Relaxed structures: TeSe5

A uniaxial stress strained TeSe5 along [001]. Positive strain is tensile. Indices refer to the conventional cell of the ordered crystal (P1). The atoms and the rest of the lattice relaxed, so that the only stress is the imposed one.

TeSe5 (P1), relaxed in PBEsol (VASP):
6
Lattice="-1.2311 -2.5454 2.9542 -5.4366 2.5397 -2.9551 -1.6961 -2.6509 -5.8704" pbc="T T T"
Se -7.368 -1.246 -4.911
Te -4.889 -2.109 -4.724
Se -5.724 1.881 -2.254
Se -4.522 -1.927 -2.113
Se -3.063 0.092 -1.938
Se -0.779 -0.794 -1.693

TeSe5 (P1), -1% uniaxial strain along [001], relaxed in PBEsol (VASP):
6
Lattice="-1.2002 -2.5616 2.949 -5.4 2.579 -2.9711 -1.6885 -2.6653 -5.8724" pbc="T T T"
Se -7.311 -1.231 -4.929
Te -4.841 -2.11 -4.739
Se -5.681 1.914 -2.272
Se -4.48 -1.922 -2.126
Se -3.043 0.106 -1.944
Se -0.765 -0.798 -1.698

TeSe5 (P1), -2% uniaxial strain along [001], relaxed in PBEsol (VASP):
6
Lattice="-1.1682 -2.5805 2.9442 -5.3654 2.6246 -2.9866 -1.6791 -2.6815 -5.8737" pbc="T T T"
Se -7.253 -1.215 -4.945
Te -4.791 -2.108 -4.753
Se -5.639 1.955 -2.289
Se -4.435 -1.917 -2.139
Se -3.024 0.121 -1.95
Se -0.754 -0.805 -1.702

TeSe5 (P1), -3% uniaxial strain along [001], relaxed in PBEsol (VASP):
6
Lattice="-1.1322 -2.5976 2.9362 -5.3346 2.6767 -2.9993 -1.6668 -2.7071 -5.8793" pbc="T T T"
Se -7.196 -1.199 -4.967
Te -4.743 -2.112 -4.768
Se -5.602 2.002 -2.305
Se -4.389 -1.911 -2.154
Se -3.001 0.135 -1.955
Se -0.738 -0.807 -1.706

TeSe5 (P1), -3% uniaxial strain along [001], other dimensions held, relaxed in PBEsol (VASP):
6
Lattice="-1.1937 -2.5456 2.9541 -5.2732 2.5406 -2.9554 -1.6452 -2.6517 -5.871" pbc="T T T"
Se -7.174 -1.223 -4.904
Te -4.716 -2.123 -4.728
Se -5.539 1.859 -2.26
Se -4.401 -1.926 -2.112
Se -2.999 0.127 -1.93
Se -0.724 -0.815 -1.703
